Crystal record: ZrTaV10 (C2/m)

ZrTaV10 was built from TiV5 (Cmmm) by replacing 50% of the Ti by Zr in an ordered pattern, then replacing Ti by Ta.

We optimised the atoms and lattice with plane-wave r2SCAN in our DFT code, keeping the symmetry. We then ran the hybrid HSE06 (our DFT code) on the result. For comparison we relaxed it with PBEsol (our DFT code).

Computing times, on virtual CPUs of a shared AMD EPYC server
Method | k-points | One run
r2SCAN (our DFT code) | 6×6×5 | 1.9 min on 1 CPU
r2SCAN (VASP) | 6×6×5 | not given
PBEsol (our DFT code) | 6×6×5 | 58 s on 1 CPU
MS1 (VASP) | 6×6×5 | not given
r2SCAN+SOC (our DFT code) | 6×6×5 | 2.9 min on 2 CPUs
HISS (our DFT code) | 6×6×5 | 3.2 min on 6 CPUs
HSE06 (our DFT code) | 6×6×5 | 2.1 min on 6 CPUs
One run is the wall time to compute the 12-atom cell from scratch, at fixed geometry with those k-points, plus any analysis of its bands, orbitals and charges, which differs between methods.

HSE06 tends to make a metal's bands too wide and its moments too large, so a GGA is often nearer to measurement. The density of states is a broadened average over interpolated bands, and can be 20% or more from the value at the Fermi level itself. The k-mesh alone can make changes of about 3% in the density of states, so its trend here is hardly resolved.

The crystal is monoclinic (C2/m). Its primitive cell in extended XYZ format, in Å:
12
Lattice="4.4143 -0.0036 3.0696 -4.4143 0.0036 3.0696 2.2125 -6.4085 0" pbc="T T T"
Zr 0 0 0
Ta 0 0 3.07
V 2.207 -0.002 1.535
V -2.207 0.002 1.535
V -2.195 -2.164 3.07
V 2.202 -2.165 3.07
V 0.011 -4.244 3.07
V 4.407 -4.245 3.07
V 2.209 -4.096 1.574
V 2.209 -4.096 4.565
V 0.004 -2.312 4.565
V 0.004 -2.312 1.574

Property | Method and value
Formation energy (eV/atom) | r2SCAN gives 0.100, PBEsol gives 0.090
Volume per atom (Å³) | r2SCAN gives 14.47, PBEsol gives 14.09
Bulk modulus (GPa) | PBEsol gives 177
Density of states within 0.4 eV of E_F (states/eV per atom) | r2SCAN gives 1.56, HSE06 gives 1.24, PBEsol gives 1.60
Shear modulus (GPa) | PBEsol gives 24
Debye temperature from elasticity (K) | PBEsol gives 249

It has no band gap in r2SCAN, and the states at the Fermi level are mainly V d. It has none in HISS or HSE06 either.

At 0 K, the machine-learned potential MACE-MPA-0 finds no imaginary vibration in a supercell of 48 atoms. In r2SCAN it is unstable against its elements.